Relaxed structures: SrPtH4

In SrPtH4, one Pt atom in 6 was replaced by Ag or Au. All runs used one cell of 36 atoms, in which the atoms and the lattice relaxed.

Ag substituting for Pt in SrPtH4 (Immm), 1 in 6, relaxed in r2SCAN (VASP):
{"group": "C2/m", "cell": {"a": 8.189, "b": 14.895, "c": 8.267, "beta": 117.75}, "sites": [["Ag", "2b", 0, 0.5, 0], ["H", "8j", 0.0774, 0.246, 0.9175], ["H", "8j", 0.0788, 0.0803, 0.4195], ["H", "8j", 0.0798, 0.0867, 0.9175], ["H", "8j", 0.08, 0.4143, 0.4175], ["H", "8j", 0.0808, 0.2559, 0.4194], ["H", "8j", 0.0809, 0.4177, 0.917], ["Pt", "2c", 0, 0, 0.5], ["Pt", "4g", 0, 0.1658, 0], ["Pt", "4h", 0, 0.3354, 0.5], ["Sr", "4i", 0.2442, 0, 0.2547], ["Sr", "8j", 0.2458, 0.1732, 0.7474]]}

Ag substituting for Pt in SrPtH4 (Immm), 1 in 6, relaxed in PBEsol (VASP):
{"group": "C2/m", "cell": {"a": 8.138, "b": 14.661, "c": 8.135, "beta": 117.96}, "sites": [["Ag", "2b", 0, 0.5, 0], ["H", "8j", 0.0801, 0.416, 0.4154], ["H", "8j", 0.0814, 0.2545, 0.4176], ["H", "8j", 0.0819, 0.0822, 0.4208], ["H", "8j", 0.0819, 0.2484, 0.9201], ["H", "8j", 0.0849, 0.0856, 0.9206], ["H", "8j", 0.085, 0.4175, 0.9208], ["Pt", "2c", 0, 0, 0.5], ["Pt", "4g", 0, 0.1664, 0], ["Pt", "4h", 0, 0.3355, 0.5], ["Sr", "4i", 0.2427, 0, 0.2556], ["Sr", "8j", 0.2443, 0.1729, 0.7461]]}

Ag substituting for Pt in SrPtH4 (Immm), 1 in 6, relaxed in LDA (SIESTA):
{"group": "C2/m", "cell": {"a": 8.005, "b": 14.421, "c": 8.049, "beta": 117.9}, "sites": [["Ag", "2b", 0, 0.5, 0], ["H", "8j", 0.0817, 0.4173, 0.4143], ["H", "8j", 0.0818, 0.2499, 0.9177], ["H", "8j", 0.0824, 0.0834, 0.4186], ["H", "8j", 0.0827, 0.2531, 0.4166], ["H", "8j", 0.0849, 0.0843, 0.9179], ["H", "8j", 0.085, 0.4156, 0.9175], ["Pt", "2c", 0, 0, 0.5], ["Pt", "4g", 0, 0.1664, 0], ["Pt", "4h", 0, 0.3355, 0.5], ["Sr", "4i", 0.2438, 0, 0.2545], ["Sr", "8j", 0.2453, 0.1725, 0.7468]]}

Au substituting for Pt in SrPtH4 (Immm), 1 in 6, relaxed in r2SCAN (VASP):
{"group": "C2/m", "cell": {"a": 8.303, "b": 14.824, "c": 8.252, "beta": 118.1}, "sites": [["Au", "2c", 0, 0, 0.5], ["H", "8j", 0.0767, 0.0858, 0.9153], ["H", "8j", 0.079, 0.244, 0.9173], ["H", "8j", 0.0806, 0.4194, 0.9224], ["H", "8j", 0.0823, 0.0787, 0.4214], ["H", "8j", 0.0835, 0.2528, 0.4238], ["H", "8j", 0.086, 0.412, 0.4246], ["Pt", "2b", 0, 0.5, 0], ["Pt", "4g", 0, 0.1647, 0], ["Pt", "4h", 0, 0.3327, 0.5], ["Sr", "4i", 0.2392, 0.5, 0.7576], ["Sr", "8j", 0.2427, 0.3274, 0.2439]]}

Au substituting for Pt in SrPtH4 (Immm), 1 in 6, relaxed in PBEsol (VASP):
{"group": "C2/m", "cell": {"a": 8.182, "b": 14.629, "c": 8.147, "beta": 118.12}, "sites": [["Au", "2c", 0, 0, 0.5], ["H", "8j", 0.0779, 0.0842, 0.9139], ["H", "8j", 0.0798, 0.2456, 0.9158], ["H", "8j", 0.0812, 0.4177, 0.9207], ["H", "8j", 0.0828, 0.0804, 0.4191], ["H", "8j", 0.0843, 0.2513, 0.4222], ["H", "8j", 0.0868, 0.4136, 0.4228], ["Pt", "2b", 0, 0.5, 0], ["Pt", "4g", 0, 0.1647, 0], ["Pt", "4h", 0, 0.3328, 0.5], ["Sr", "4i", 0.2398, 0.5, 0.7569], ["Sr", "8j", 0.2431, 0.3277, 0.244]]}

Au substituting for Pt in SrPtH4 (Immm), 1 in 6, relaxed in LDA (SIESTA):
{"group": "C2/m", "cell": {"a": 8.074, "b": 14.377, "c": 8.038, "beta": 118.02}, "sites": [["Au", "2c", 0, 0, 0.5], ["H", "8j", 0.0793, 0.0825, 0.9126], ["H", "8j", 0.0812, 0.2469, 0.9148], ["H", "8j", 0.0824, 0.4163, 0.9192], ["H", "8j", 0.084, 0.0819, 0.4176], ["H", "8j", 0.0847, 0.2495, 0.4203], ["H", "8j", 0.0874, 0.4149, 0.4209], ["Pt", "2b", 0, 0.5, 0], ["Pt", "4g", 0, 0.1644, 0], ["Pt", "4h", 0, 0.3326, 0.5], ["Sr", "4i", 0.241, 0.5, 0.7564], ["Sr", "8j", 0.2433, 0.3279, 0.2443]]}
